Crystal record: CuZnS2 (P3m1)

The starting structure is that of ZnS (P6_3mc), with 1/2 of the Zn replaced by Cu in one ordered arrangement.

How was it computed?
Our DFT code relaxed the cell in PBEsol, with our DFT code's soft PAW datasets, plane waves to 420 eV, Gaussian smearing of 0.1 eV. A copy was also relaxed with the machine-learned potential PET-MAD-S 1.6, r2SCAN (our DFT code) and PBE (VASP).

Computing times, on virtual CPUs of a shared Intel Xeon (Granite Rapids) server
Method | k-points | One run
PBEsol (our DFT code) | 12×12×6 | 46 s on 1 CPU
PBE (VASP) | 12×12×6 | not given
r2SCAN (our DFT code) | 12×12×6 | 57 s on 1 CPU
PET-MAD-S 1.6 | n/a | under 1 s on 1 CPU
One run is the wall time to compute the 4-atom cell from scratch, at fixed geometry with those k-points, plus any analysis of its bands, orbitals and charges, which differs between methods.

The density of states is a broadened average over interpolated bands, and can be 20% or more from the value at the Fermi level itself. The formation energy's elemental references include the S8 molecule.

Where are the atoms?
The crystal is trigonal (P3m1). Its primitive cell in extended XYZ format, in Å:
4
Lattice="-1.834 -3.1766 0 3.668 0 0 0 0 6.1723" pbc="T T T"
S 1.834 -1.059 2.344
S 0 -2.118 5.341
Cu 0 -2.118 3.079
Zn 1.834 -1.059 0.037

What does the calculation predict?
Property | Method and value
Formation energy (eV/atom) | PBEsol gives −0.486, PET-MAD-S 1.6 gives −0.600, r2SCAN gives −0.599, PBE gives −0.450
Volume per atom (Å³) | PBEsol gives 17.98, PET-MAD-S 1.6 gives 18.46, r2SCAN gives 18.41, PBE gives 19.00
Bulk modulus (GPa) | PBEsol gives 86, PET-MAD-S 1.6 gives 78
Density of states at E_F (states/eV per atom) | PBEsol gives 0.46, r2SCAN gives 0.46, PBE gives 0.50
Shear modulus (GPa) | PBEsol gives 27, PET-MAD-S 1.6 gives 25
Highest phonon at Γ (cm⁻¹) | PBEsol gives 329, PET-MAD-S 1.6 gives 322, r2SCAN gives 327

It has no band gap in PBEsol, and the states at the Fermi level are mainly S p and Cu d.

What is known of its stability?
At 0 K, PBEsol finds no imaginary vibration at the zone centre.